Relaxed structures: Be2B

In Be2B, one Be atom in 32 was replaced by Al, Si or Ni. All runs used one cell of 48 atoms, in which the atoms and the lattice relaxed.

Al substituting for Be in Be2B (Fm-3m), 1 in 32, relaxed in PBE (VASP):
{"group": "I-43m", "cell": {"a": 9.201}, "sites": [["Al", "2a", 0, 0, 0], ["B", "8c", 0.1303, 0.1303, 0.8697], ["B", "24g", 0.1242, 0.375, 0.625], ["Be", "6b", 0, 0, 0.5], ["Be", "8c", 0.2485, 0.2485, 0.2485], ["Be", "12d", 0, 0.25, 0.5], ["Be", "12e", 0, 0, 0.2581], ["Be", "24g", 0.0004, 0.2507, 0.2507]]}

Si substituting for Be in Be2B (Fm-3m), 1 in 32, relaxed in PBE (VASP):
{"group": "I-43m", "cell": {"a": 9.173}, "sites": [["B", "8c", 0.1259, 0.1259, 0.8741], ["B", "24g", 0.1245, 0.3746, 0.6254], ["Be", "6b", 0, 0, 0.5], ["Be", "8c", 0.2498, 0.2498, 0.7502], ["Be", "12d", 0, 0.25, 0.5], ["Be", "12e", 0, 0, 0.2577], ["Be", "24g", 0.0004, 0.2509, 0.2509], ["Si", "2a", 0, 0, 0]]}

Ni substituting for Be in Be2B (Fm-3m), 1 in 32, relaxed in PBE (VASP):
{"group": "I-43m", "cell": {"a": 9.169}, "sites": [["B", "8c", 0.1236, 0.1236, 0.8764], ["B", "24g", 0.1251, 0.3743, 0.6257], ["Be", "6b", 0, 0, 0.5], ["Be", "8c", 0.249, 0.249, 0.249], ["Be", "12d", 0, 0.25, 0.5], ["Be", "12e", 0, 0, 0.2564], ["Be", "24g", 0.0008, 0.2519, 0.2519], ["Ni", "2a", 0, 0, 0]]}
